NbSiSe4 (P-3m1)

NbSiSe4 was modelled from SiS2 (P-3m1) by making a 2 + 2 superlattice of Si and Ge (0001) planes, then replacing S by Se, then replacing Ge by Nb.

Our DFT code relaxed the cell in r2SCAN+rVV10, with our DFT code's soft PAW datasets, plane waves to 500 eV, Gaussian smearing of 0.1 eV. That geometry also served for the hybrid HSE06 (VASP). A copy was also relaxed with rVV10 (our DFT code) and LDA (VASP).

Computing times, on virtual CPUs of a shared AMD EPYC server
Method | k-points | One run
r2SCAN+rVV10 (our DFT code) | 10×10×1 | 39 s on 1 CPU
rVV10 (our DFT code) | 10×10×1 | 25 s on 1 CPU
LDA (VASP) | 10×10×1 | not given
rSCAN (GPAW) | 10×10×1 | not given
SCAN+rVV10 (VASP) | 10×10×1 | not given
HSE06 (VASP) | 10×10×1 | not given
One run is the wall time to compute the 12-atom cell from scratch, at fixed geometry with those k-points, plus any analysis of its bands, orbitals and charges, which differs between methods. HSE06 (VASP) takes its exact exchange from every second k-point along each axis.

HSE06 tends to make a metal's bands too wide and its moments too large, so a GGA is often nearer to measurement. The density of states is a broadened average over interpolated bands, and can be 20% or more from the value at the Fermi level itself.

Trigonal, P-3m1 (No. 164), with a = 3.491 Å, c = 24.793 Å
Nb 2c (0, 0, 0.1269)
Si 2c (0, 0, 0.3754)
Se 2d (2/3, 1/3, 0.0605), 2d (1/3, 2/3, 0.1932), 2d (1/3, 2/3, 0.4327), 2d (2/3, 1/3, 0.3180)

Property | r2SCAN+rVV10 | HSE06 | rVV10 | LDA
Formation energy (eV/atom) | −0.679 | n/a | −0.505 | −0.607
Volume per atom (Å³) | 21.80 | n/a | 22.40 | 20.41
Bulk modulus (GPa) | 42 | n/a | 42 | n/a
Density of states within 0.4 eV of E_F (states/eV per atom) | 0.30 | 0.25 | 0.34 | 0.32
Shear modulus (GPa) | 27 | n/a | 24 | n/a
Highest phonon at Γ (cm⁻¹) | n/a | n/a | 442 | n/a

It has no band gap in r2SCAN+rVV10, and the states at the Fermi level are mainly Nb d and Se p. It has none in HSE06 either.

At 0 K, rVV10 finds no imaginary vibration at the zone centre.